Relaxed structures: WMoN2

Films of WMoN2 with (10-10) faces were cut to different thicknesses. Each has the bulk's composition, and bare surfaces. The in-plane lattice was held at the bulk's, and all atoms relaxed.

The (10-10) surface of WMoN2 (P-3m1), 4.9 Å film, relaxed in PBEsol:
8
Lattice="2.8261 0 0 0 5.6992 0 0 0 17.0832" pbc="T T F"
N 0.001 1.41 6.711
W 1.414 0.067 7.421
Mo 1.414 2.782 7.419
N 0.001 4.274 7.76
N 1.414 1.436 9.323
Mo 0.001 2.928 9.664
W 0.001 5.642 9.662
N 1.414 4.299 10.373

The (10-10) surface of WMoN2 (P-3m1), 7.3 Å film, relaxed in PBEsol:
12
Lattice="2.8261 0 0 0 5.6992 0 0 0 19.5331" pbc="T T F"
N 0.001 1.406 6.66
W 1.414 0.096 7.425
Mo 1.414 2.787 7.403
N 0.001 4.298 7.911
N 1.414 1.436 8.997
W 0.001 0.005 9.767
Mo 0.001 2.855 9.767
N 1.414 4.274 10.536
N 0.001 1.412 11.622
Mo 1.414 2.923 12.13
W 1.414 5.614 12.109
N 0.001 4.303 12.874

The (10-10) surface of WMoN2 (P-3m1), 9.8 Å film, relaxed in PBEsol:
16
Lattice="2.8261 0 0 0 5.6992 0 0 0 21.983" pbc="T T F"
N 0.001 1.393 6.686
Mo 1.414 2.769 7.431
W 1.414 0.072 7.456
N 0.001 4.276 7.9
N 1.414 1.432 9.032
Mo 0.001 2.876 9.7
W 0.001 5.684 9.73
N 1.414 4.289 10.594
N 0.001 1.42 11.389
W 1.414 0.026 12.253
Mo 1.414 2.833 12.283
N 0.001 4.278 12.951
N 1.414 1.434 14.083
W 0.001 5.638 14.527
Mo 0.001 2.941 14.552
N 1.414 4.317 15.297
